Relaxed structures from a DFT study of 2H-MoSe2 (P63/mmc) with Cl on 6.25% of the Se sites (2.0×10²¹ cm⁻³); bulk layered crystal, periodic array of neutral dopants, at the undoped r2SCAN+rVV10 lattice

They can include metastable forms, forms that only their symmetry keeps from distorting, and reference structures, such as a clean host or a free molecule. Many lattices were held, and may come from another functional.

A doped cell (Mo8Se15Cl), relaxed in r2SCAN+rVV10 on the undoped crystal's lattice:
{"group": "P3m1", "cell": {"a": 6.611, "c": 13.093}, "sites": [["Cl", "1b", "1/3", "2/3", 0.3739], ["Mo", "1a", 0, 0, 0.2501], ["Mo", "1b", "1/3", "2/3", 0.7493], ["Mo", "3d", 0.3333, 0.1667, 0.7492], ["Mo", "3d", 0.5031, 0.0063, 0.2504], ["Se", "1a", 0, 0, 0.6224], ["Se", "1a", 0, 0, 0.8762], ["Se", "1b", "1/3", "2/3", 0.1249], ["Se", "3d", 0.0003, 0.5002, 0.6223], ["Se", "3d", 0.3321, 0.1661, 0.3778], ["Se", "3d", 0.3356, 0.1678, 0.123], ["Se", "3d", 0.5, 0.0001, 0.8762]]}

A doped cell (Mo8Se15Cl, net moment 0.9 μB), relaxed in r2SCAN+rVV10 on the undoped crystal's lattice:
{"group": "P3m1", "cell": {"a": 6.611, "c": 13.093}, "sites": [["Cl", "1b", "1/3", "2/3", 0.3741], ["Mo", "1a", 0, 0, 0.2505], ["Mo", "1b", "1/3", "2/3", 0.7496], ["Mo", "3d", 0.3334, 0.1667, 0.7494], ["Mo", "3d", 0.5031, 0.0061, 0.2506], ["Se", "1a", 0, 0, 0.6226], ["Se", "1a", 0, 0, 0.8763], ["Se", "1b", "1/3", "2/3", 0.1253], ["Se", "3d", 0.0003, 0.5002, 0.6225], ["Se", "3d", 0.3325, 0.1663, 0.3781], ["Se", "3d", 0.3354, 0.1677, 0.1232], ["Se", "3d", 0.5001, 0.0001, 0.8764]]}
